Relaxed structures: Ti4Sn2CP

In Ti4Sn2CP, one C atom in 4 was replaced by N or Si. All runs used one cell of 32 atoms, in which the atoms and the lattice relaxed.

Ti4Sn2CP (P-3m1), relaxed in r2SCAN (VASP):
{"group": "P-3m1", "cell": {"a": 3.28, "c": 14.057}, "sites": [["C", "1a", 0, 0, 0], ["P", "1b", 0, 0, 0.5], ["Sn", "2d", "1/3", "2/3", 0.2397], ["Ti", "2d", "1/3", "2/3", 0.602], ["Ti", "2d", "1/3", "2/3", 0.9233]]}

Ti4Sn2CP (P-3m1), relaxed in PBEsol (VASP):
{"group": "P-3m1", "cell": {"a": 3.245, "c": 13.984}, "sites": [["C", "1a", 0, 0, 0], ["P", "1b", 0, 0, 0.5], ["Sn", "2d", "1/3", "2/3", 0.2392], ["Ti", "2d", "1/3", "2/3", 0.6023], ["Ti", "2d", "1/3", "2/3", 0.9235]]}

N substituting for C in Ti4Sn2CP (P-3m1), 1 in 4, relaxed in r2SCAN (VASP):
{"group": "P-3m1", "cell": {"a": 6.555, "c": 14.021}, "sites": [["C", "3e", 0, 0.5, 0], ["N", "1a", 0, 0, 0], ["P", "1b", 0, 0, 0.5], ["P", "3f", 0, 0.5, 0.5], ["Sn", "2d", "1/3", "2/3", 0.2386], ["Sn", "6i", 0.1662, 0.3325, 0.7607], ["Ti", "2d", "1/3", "2/3", 0.6027], ["Ti", "2d", "1/3", "2/3", 0.9233], ["Ti", "6i", 0.1661, 0.3322, 0.0759], ["Ti", "6i", 0.1668, 0.3336, 0.3976]]}

N substituting for C in Ti4Sn2CP (P-3m1), 1 in 4, relaxed in PBEsol (VASP):
{"group": "P-3m1", "cell": {"a": 6.484, "c": 13.952}, "sites": [["C", "3e", 0, 0.5, 0], ["N", "1a", 0, 0, 0], ["P", "1b", 0, 0, 0.5], ["P", "3f", 0, 0.5, 0.5], ["Sn", "2d", "1/3", "2/3", 0.238], ["Sn", "6i", 0.1664, 0.3328, 0.7611], ["Ti", "2d", "1/3", "2/3", 0.603], ["Ti", "2d", "1/3", "2/3", 0.9236], ["Ti", "6i", 0.1658, 0.3315, 0.0756], ["Ti", "6i", 0.1668, 0.3336, 0.3973]]}

Si substituting for C in Ti4Sn2CP (P-3m1), 1 in 4, relaxed in r2SCAN (VASP):
{"group": "P-3m1", "cell": {"a": 6.691, "c": 13.986}, "sites": [["C", "3e", 0, 0.5, 0], ["P", "1b", 0, 0, 0.5], ["P", "3f", 0, 0.5, 0.5], ["Si", "1a", 0, 0, 0], ["Sn", "2d", "1/3", "2/3", 0.2477], ["Sn", "6i", 0.1677, 0.3355, 0.7592], ["Ti", "2d", "1/3", "2/3", 0.5996], ["Ti", "2d", "1/3", "2/3", 0.9212], ["Ti", "6i", 0.1657, 0.3314, 0.3997], ["Ti", "6i", 0.1826, 0.3652, 0.0819]]}

Si substituting for C in Ti4Sn2CP (P-3m1), 1 in 4, relaxed in PBEsol (VASP):
{"group": "P-3m1", "cell": {"a": 6.619, "c": 13.905}, "sites": [["C", "3e", 0, 0.5, 0], ["P", "1b", 0, 0, 0.5], ["P", "3f", 0, 0.5, 0.5], ["Si", "1a", 0, 0, 0], ["Sn", "2d", "1/3", "2/3", 0.2475], ["Sn", "6i", 0.1675, 0.335, 0.7596], ["Ti", "2d", "1/3", "2/3", 0.5998], ["Ti", "2d", "1/3", "2/3", 0.9216], ["Ti", "6i", 0.1657, 0.3315, 0.3997], ["Ti", "6i", 0.1827, 0.3655, 0.082]]}
